Relaxed structures: SnGeSe2

One point defect at a time was put into SnGeSe2: Ge vacancy (site 1 of 4); Se vacancy (site 3 of 8); Sn vacancy (site 2 of 4). The perfect cell has 48 atoms. Its lattice was held, and the atoms relaxed.

SnGeSe2 (Cm), relaxed in r2SCAN:
{"group": "Cm", "cell": {"a": 7.038, "b": 4.063, "c": 28.97, "beta": 94.64}, "sites": [["Ge", "2a", 0.1253, 0, 0.3752], ["Ge", "2a", 0.2466, 0, 0.7414], ["Ge", "2a", 0.4962, 0.5, 0.9912], ["Ge", "2a", 0.4978, 0, 0.4911], ["Se", "2a", 0.0654, 0.5, 0.6964], ["Se", "2a", 0.0654, 0, 0.1966], ["Se", "2a", 0.1872, 0.5, 0.0622], ["Se", "2a", 0.1881, 0, 0.5629], ["Se", "2a", 0.3147, 0, 0.9462], ["Se", "2a", 0.3166, 0.5, 0.4463], ["Se", "2a", 0.4375, 0.5, 0.8127], ["Se", "2a", 0.4439, 0, 0.3302], ["Sn", "2a", 0.1215, 0.5, 0.8661], ["Sn", "2a", 0.2496, 0.5, 0.2499], ["Sn", "2a", 0.3716, 0, 0.1156], ["Sn", "2a", 0.3725, 0.5, 0.6161]]}

SnGeSe2 (Cm), relaxed in PBEsol (doubtful: it relaxed to a cell whose proportions differ from the given one's by over 8%):
{"group": "Cm", "cell": {"a": 7.033, "b": 4.06, "c": 26.8, "beta": 95.02}, "sites": [["Ge", "2a", 0.1255, 0, 0.3808], ["Ge", "2a", 0.2501, 0, 0.7465], ["Ge", "2a", 0.4986, 0, 0.4962], ["Ge", "2a", 0.5, 0.5, 0.9964], ["Se", "2a", 0.0634, 0, 0.1909], ["Se", "2a", 0.0635, 0.5, 0.6912], ["Se", "2a", 0.1851, 0.5, 0.0566], ["Se", "2a", 0.1855, 0, 0.5569], ["Se", "2a", 0.3133, 0, 0.9411], ["Se", "2a", 0.3137, 0.5, 0.4412], ["Se", "2a", 0.4354, 0.5, 0.807], ["Se", "2a", 0.4417, 0, 0.3254], ["Sn", "2a", 0.1248, 0.5, 0.8715], ["Sn", "2a", 0.251, 0.5, 0.2557], ["Sn", "2a", 0.3741, 0, 0.1212], ["Sn", "2a", 0.3743, 0.5, 0.6215]]}

A neutral Ge vacancy (site 1 of 4) in SnGeSe2 (Cm), 48-atom cell, relaxed in r2SCAN:
47
Lattice="6.0947 -3.5188 0 6.0947 3.5188 0 -2.0316 1.1729 28.8752" pbc="T T T"
Se 4.052 -2.339 1.9
Se 2.039 1.183 1.897
Se 6.089 1.162 1.897
Sn 2.03 -1.172 3.377
Sn 6.093 -1.167 3.382
Sn 4.057 2.344 3.382
Se -0.002 0.001 5.835
Se 4.06 -0.001 5.783
Se 8.126 0.003 5.783
Sn 4.052 -2.339 7.333
Sn 2.037 1.179 7.327
Sn 6.092 1.165 7.327
Se 2.023 -1.168 9.594
Se 6.092 -1.18 9.597
Se 4.068 2.352 9.597
Ge -0.011 0.007 10.921
Ge 4.059 -0.004 10.926
Ge 8.128 0.006 10.926
Se 4.06 -2.344 12.898
Se 2.033 1.176 12.908
Se 6.093 1.17 12.908
Ge 2.027 -1.17 14.235
Ge 6.093 -1.164 14.237
Ge 4.055 2.343 14.237
Se 0.014 -0.008 16.194
Se 4.065 0.018 16.191
Se 8.112 -0.011 16.191
Sn 2.03 1.172 17.74
Sn 6.094 1.175 17.74
Sn 4.064 -2.347 17.868
Se 2.097 -1.211 19.919
Se 6.028 -1.213 19.917
Se 4.065 2.424 19.917
Ge 4.065 -0.216 21.327
Ge -0.179 0.104 21.325
Ge 8.315 0.106 21.327
Se 4.06 -2.344 22.978
Se 2.037 1.167 23.603
Se 6.103 1.171 23.603
Sn 2.061 -1.19 25.085
Sn 6.076 -1.191 25.078
Sn 4.07 2.371 25.078
Se 0.266 -0.154 27.123
Se 7.867 -0.159 27.118
Se 4.071 0.303 27.118
Ge 2.04 1.167 28.438
Ge 6.104 1.168 28.438

A neutral Ge vacancy (site 1 of 4) in SnGeSe2 (Cm), 48-atom cell, relaxed in PBEsol (doubtful: it relaxed to a cell whose proportions differ from the given one's by over 8%):
47
Lattice="6.0905 -3.5163 0 6.0905 3.5163 0 -2.0302 1.1721 26.6976" pbc="T T T"
Se 3.988 -2.303 1.486
Se 6.098 1.088 1.49
Se 2.107 1.207 1.49
Sn 2.03 -1.172 3.159
Sn 6.097 -1.169 3.158
Sn 4.06 2.337 3.158
Se 4.068 0.004 5.022
Se 8.121 -0.009 5.022
Se 0.008 -0.005 5.147
Sn 4.073 -2.351 6.778
Sn 2.026 1.162 6.783
Sn 6.097 1.181 6.783
Se 2.035 -1.175 8.633
Se 6.093 -1.18 8.636
Se 4.068 2.346 8.636
Ge 0.002 -0.001 10.144
Ge 4.06 0.003 10.157
Ge 8.118 -0.001 10.157
Se 4.075 -2.353 11.74
Se 2.025 1.17 11.741
Se 6.09 1.177 11.741
Ge 2.022 -1.168 13.288
Ge 6.072 -1.179 13.284
Ge 4.057 2.364 13.284
Se -0.011 0.006 14.846
Se 4.063 -0.011 14.848
Se 8.132 0.003 14.848
Sn 4.053 -2.34 16.673
Sn 2.024 1.174 16.658
Sn 6.086 1.177 16.658
Se 2.023 -1.168 18.419
Se 6.098 -1.171 18.417
Se 4.063 2.337 18.417
Ge -0.035 0.02 20.034
Ge 4.055 -0.03 20.039
Ge 8.143 0.02 20.039
Se 4.057 -2.342 21.467
Se 2.035 1.18 21.557
Se 6.086 1.164 21.557
Sn 2.023 -1.168 23.411
Sn 6.098 -1.159 23.411
Sn 4.053 2.331 23.411
Se 0.068 -0.039 25.096
Se 8.056 -0.034 25.092
Se 4.058 0.073 25.092
Ge 2.023 1.162 26.628
Ge 6.096 1.184 26.628

A neutral Se vacancy (site 3 of 8) in SnGeSe2 (Cm), 48-atom cell, relaxed in r2SCAN (doubtful: the cells may differ in a second way, such as a distortion that only some of them made, so their differences needn't come from the stated change):
47
Lattice="6.0947 -3.5188 0 6.0947 3.5188 0 -2.0316 1.1729 28.8752" pbc="T T T"
Ge 6.085 -3.503 0.188
Ge 4.045 0.001 0.188
Ge 8.098 0.016 0.187
Se 4.044 -2.321 1.493
Se 2 1.177 1.493
Se 6.084 1.179 1.49
Sn 2.017 -1.163 3.791
Sn 6.079 -1.165 3.791
Sn 4.052 2.353 3.846
Se -0.003 0.023 5.365
Se 4.042 -0.009 5.365
Se 8.092 0.02 5.377
Sn 5.934 1.266 7.646
Sn 10.159 0.911 7.659
Sn 2.259 1.303 7.659
Se 2.049 -1.174 8.989
Se 6.105 -1.188 8.989
Ge 4.086 -0.064 11.063
Ge 0.067 0.012 11.063
Ge 8.1 0.015 11.064
Se 4.083 -2.3 12.386
Se 2.001 1.133 12.386
Se 6.158 1.136 12.388
Ge 2.045 -1.179 14.485
Ge 6.107 -1.181 14.485
Ge 4.075 2.339 14.514
Se 4.076 0.003 15.797
Se 8.146 -0.012 15.799
Se 6.099 3.506 15.797
Sn 4.069 -2.35 18.164
Sn 2.038 1.169 18.164
Sn 6.103 1.168 18.165
Se 2.04 -1.177 19.703
Se 6.103 -1.178 19.703
Se 4.071 2.342 19.704
Ge 4.057 0.004 21.799
Ge 8.119 0.004 21.794
Ge 6.088 3.522 21.799
Se 2.028 1.179 23.095
Se 6.093 1.174 23.096
Se 10.15 1.173 23.095
Sn 2.018 -1.162 25.447
Sn 6.079 -1.167 25.447
Sn 4.052 2.352 25.444
Se 4.05 0.009 26.997
Se 8.113 0.008 26.971
Se 6.08 3.526 26.997

A neutral Se vacancy (site 3 of 8) in SnGeSe2 (Cm), 48-atom cell, relaxed in PBEsol (doubtful: it relaxed to a cell whose proportions differ from the given one's by over 8%):
47
Lattice="6.0905 -3.5163 0 6.0905 3.5163 0 -2.0302 1.1721 26.6976" pbc="T T T"
Ge 0.037 -0.013 0.002
Ge 4.09 -0.026 0.002
Ge 8.121 0 0.002
Se 4.041 -2.33 1.502
Se 2.008 1.182 1.502
Se 6.087 1.174 1.486
Sn 2.043 -1.179 3.295
Sn 6.103 -1.18 3.295
Sn 4.076 2.335 3.436
Se 0.026 0.044 5.118
Se 4.035 -0.045 5.118
Se 8.074 0.027 5.072
Sn 10.158 0.878 6.943
Sn 2.289 1.313 6.943
Sn 5.896 1.285 6.921
Se 6.056 -1.184 8.546
Se 2.023 -1.137 8.546
Ge 4.104 -0.154 10.102
Ge 0.155 0.04 10.102
Ge 8.009 0.065 10.137
Se 4.026 -2.266 11.624
Se 6.159 1.133 11.616
Se 1.945 1.163 11.624
Ge 2.063 -1.18 13.236
Ge 6.114 -1.197 13.236
Ge 4.069 2.339 13.369
Se 4.038 0.037 14.77
Se 8.133 -0.007 14.763
Se 6.047 3.517 14.77
Sn 4.067 -2.341 16.649
Sn 2.031 1.165 16.649
Sn 6.094 1.17 16.659
Se 6.072 -1.155 18.389
Se 4.044 2.354 18.369
Se 8.096 2.351 18.389
Ge 0.018 -0.007 20.009
Ge 4.076 -0.012 20.009
Ge 8.124 -0.002 20.007
Se 4.043 -2.334 21.493
Se 2.013 1.182 21.493
Se 6.072 1.183 21.493
Sn 6.105 -1.175 23.356
Sn 4.059 2.345 23.361
Sn 8.13 2.333 23.356
Se 4.044 0.011 25.093
Se 8.101 0.011 25.095
Se 6.072 3.525 25.093

A neutral Sn vacancy (site 2 of 4) in SnGeSe2 (Cm), 48-atom cell, relaxed in r2SCAN (doubtful: the cells may differ in a second way, such as a distortion that only some of them made, so their differences needn't come from the stated change):
47
Lattice="6.0947 -3.5188 0 6.0947 3.5188 0 -2.0316 1.1729 28.8752" pbc="T T T"
Ge 0.001 -0.001 0.04
Ge 4.064 -0.001 0.04
Ge 8.134 -0.005 0.041
Se 6.1 1.17 1.325
Se 2.037 1.174 1.36
Se 10.16 1.168 1.36
Sn 2.028 -1.17 3.732
Sn 6.091 -1.171 3.732
Sn 4.063 2.346 3.732
Se 0.001 0.014 5.23
Se 4.052 -0.008 5.23
Se 8.138 -0.006 5.226
Sn 4.054 -2.341 7.795
Sn 2.023 1.179 7.795
Se 6.088 -1.324 9.329
Se 2.159 -1.091 9.329
Se 3.923 2.427 9.323
Ge 3.864 -0.11 11.131
Ge 8.315 -0.109 11.131
Ge -0.004 0.228 11.131
Se 2.027 1.18 12.503
Se 10.149 1.173 12.503
Se 6.097 1.172 12.938
Ge 6.095 -0.926 14.602
Ge 4.277 2.222 14.61
Ge 7.912 2.222 14.602
Se 4.134 0.04 16.044
Se 8.056 0.041 16.041
Se 6.095 3.438 16.044
Sn 6.094 1.173 18.051
Sn 4.065 -2.348 18.198
Sn 2.034 1.172 18.198
Se 2.046 -1.162 19.757
Se 6.093 -1.191 19.757
Se 4.048 2.355 19.759
Ge 0.004 -0.001 21.702
Ge 4.066 -0.003 21.702
Ge 8.132 -0.003 21.702
Se 4.068 -2.347 23.048
Se 2.035 1.169 23.048
Se 6.096 1.172 23.065
Sn 6.099 -1.171 25.289
Sn 4.068 2.343 25.287
Sn 8.127 2.342 25.289
Se 4.067 0 26.843
Se 6.097 3.516 26.843
Se 8.131 -0.003 26.85

A neutral Sn vacancy (site 2 of 4) in SnGeSe2 (Cm), 48-atom cell, relaxed in PBEsol (doubtful: it relaxed to a cell whose proportions differ from the given one's by over 8%):
47
Lattice="6.0905 -3.5163 0 6.0905 3.5163 0 -2.0302 1.1721 26.6976" pbc="T T T"
Ge 4.077 0.022 0.029
Ge 8.085 0.021 0.022
Ge 6.08 3.491 0.029
Se 4.072 -2.34 1.525
Se 2.033 1.16 1.525
Se 6.088 1.174 1.462
Sn 2.046 -1.155 3.404
Sn 6.084 -1.194 3.404
Sn 4.039 2.356 3.401
Se 0.002 0.02 5.064
Se 4.044 -0.012 5.064
Se 8.145 -0.014 5.079
Sn 2.031 1.177 6.849
Sn 10.147 1.169 6.849
Se 2.07 -1.17 8.599
Se 6.109 -1.208 8.599
Se 4.03 2.362 8.596
Ge 3.953 -0.046 10.066
Ge 8.195 -0.043 10.053
Ge -0.013 0.116 10.066
Se 4.082 -2.339 11.707
Se 2.037 1.151 11.707
Se 6.103 1.165 11.766
Ge 6.067 -1.089 13.21
Ge 4.102 2.32 13.205
Ge 8.037 2.323 13.21
Se 4.078 -0.003 14.846
Se 8.136 -0.009 14.841
Se 6.102 3.503 14.846
Sn 2.023 1.181 16.597
Sn 6.086 1.174 16.585
Sn 10.14 1.174 16.597
Se 2.043 -1.178 18.417
Se 6.102 -1.181 18.417
Se 4.08 2.333 18.417
Ge 4.051 0.015 19.97
Ge 8.111 0.006 19.971
Ge 6.073 3.517 19.97
Se 2.047 1.166 21.521
Se 6.09 1.172 21.525
Se 10.165 1.161 21.521
Sn 6.086 -1.166 23.343
Sn 8.113 2.345 23.343
Sn 4.055 2.347 23.354
Se 4.072 -0.005 25.091
Se 8.123 -0.001 25.097
Se 6.101 3.509 25.091
